Relaxed structures: VFe2Ni3

Biaxial strain was applied to VFe2Ni3 in the (001) plane. Positive strain is tensile. The atoms and the rest of the lattice relaxed, so that the only stress is the imposed one.

VFe2Ni3 (P4/mmm), +0.8% biaxial strain in the (001) plane, spin-polarized, relaxed in PBEsol (VASP):
{"group": "P4/mmm", "cell": {"a": 2.493, "c": 10.669}, "sites": [["Fe", "2g", 0, 0, 0.3362], ["Ni", "1d", 0.5, 0.5, 0.5], ["Ni", "2h", 0.5, 0.5, 0.1716], ["V", "1a", 0, 0, 0]]}

VFe2Ni3 (P4/mmm), +1.6% biaxial strain in the (001) plane, spin-polarized, relaxed in PBEsol (VASP):
{"group": "P4/mmm", "cell": {"a": 2.512, "c": 10.589}, "sites": [["Fe", "2g", 0, 0, 0.3363], ["Ni", "1d", 0.5, 0.5, 0.5], ["Ni", "2h", 0.5, 0.5, 0.1716], ["V", "1a", 0, 0, 0]]}

VFe2Ni3 (P4/mmm), +2.4% biaxial strain in the (001) plane, spin-polarized, relaxed in PBEsol (VASP):
{"group": "P4/mmm", "cell": {"a": 2.532, "c": 10.505}, "sites": [["Fe", "2g", 0, 0, 0.3364], ["Ni", "1d", 0.5, 0.5, 0.5], ["Ni", "2h", 0.5, 0.5, 0.1716], ["V", "1a", 0, 0, 0]]}

VFe2Ni3 (P4/mmm), +2.4% biaxial strain in the (001) plane, other dimensions held, spin-polarized, relaxed in PBEsol (VASP):
{"group": "P4/mmm", "cell": {"a": 2.532, "c": 10.748}, "sites": [["Fe", "2g", 0, 0, 0.3363], ["Ni", "1d", 0.5, 0.5, 0.5], ["Ni", "2h", 0.5, 0.5, 0.1712], ["V", "1a", 0, 0, 0]]}
